Relaxed structures: FeSi

In FeSi, a fraction x of the Si atoms was replaced by Ti. Every composition used one cell of 6 atoms with 3 of these sites, and the atoms and the lattice relaxed.

FeSi (R-3m), relaxed in r2SCAN (VASP):
{"group": "R-3m", "cell": {"a": 3.858, "c": 4.727}, "sites": [["Fe", "3a", 0, 0, 0], ["Si", "3b", 0, 0, 0.5]]}

FeSi (R-3m), relaxed in PBEsol (VASP):
{"group": "R-3m", "cell": {"a": 3.865, "c": 4.736}, "sites": [["Fe", "3a", 0, 0, 0], ["Si", "3b", 0, 0, 0.5]]}

FeSi (R-3m), relaxed in SCAN+rVV10 (VASP):
{"group": "R-3m", "cell": {"a": 3.84, "c": 4.708}, "sites": [["Fe", "3a", 0, 0, 0], ["Si", "3b", 0, 0, 0.5]]}

Fe3TiSi2 (P-3m1), relaxed in PBEsol (VASP):
{"group": "P-3m1", "cell": {"a": 3.934, "c": 4.847}, "sites": [["Fe", "1a", 0, 0, 0], ["Fe", "2d", "1/3", "2/3", 0.6775], ["Si", "2d", "1/3", "2/3", 0.1729], ["Ti", "1b", 0, 0, 0.5]]}

Fe3TiSi2 (P-3m1), relaxed in SCAN+rVV10 (VASP):
{"group": "P-3m1", "cell": {"a": 3.923, "c": 4.841}, "sites": [["Fe", "1a", 0, 0, 0], ["Fe", "2d", "1/3", "2/3", 0.6772], ["Si", "2d", "1/3", "2/3", 0.1697], ["Ti", "1b", 0, 0, 0.5]]}

Fe3Ti2Si (P-3m1), relaxed in PBEsol (VASP):
{"group": "P-3m1", "cell": {"a": 4.017, "c": 4.958}, "sites": [["Fe", "1a", 0, 0, 0], ["Fe", "2d", "1/3", "2/3", 0.6679], ["Si", "1b", 0, 0, 0.5], ["Ti", "2d", "1/3", "2/3", 0.1806]]}

Fe3Ti2Si (P-3m1), relaxed in LDA (GPAW):
{"group": "P-3m1", "cell": {"a": 3.986, "c": 4.915}, "sites": [["Fe", "1a", 0, 0, 0], ["Fe", "2d", "1/3", "2/3", 0.668], ["Si", "1b", 0, 0, 0.5], ["Ti", "2d", "1/3", "2/3", 0.1807]]}

FeTi (R-3m), relaxed in r2SCAN (VASP):
{"group": "R-3m", "cell": {"a": 4.157, "c": 5.09}, "sites": [["Fe", "3a", 0, 0, 0], ["Ti", "3b", 0, 0, 0.5]]}

FeTi (started in R-3m), relaxed in LDA (GPAW):
{"group": "Pm-3m", "cell": {"a": 2.886}, "sites": [["Fe", "1a", 0, 0, 0], ["Ti", "1b", 0.5, 0.5, 0.5]]}
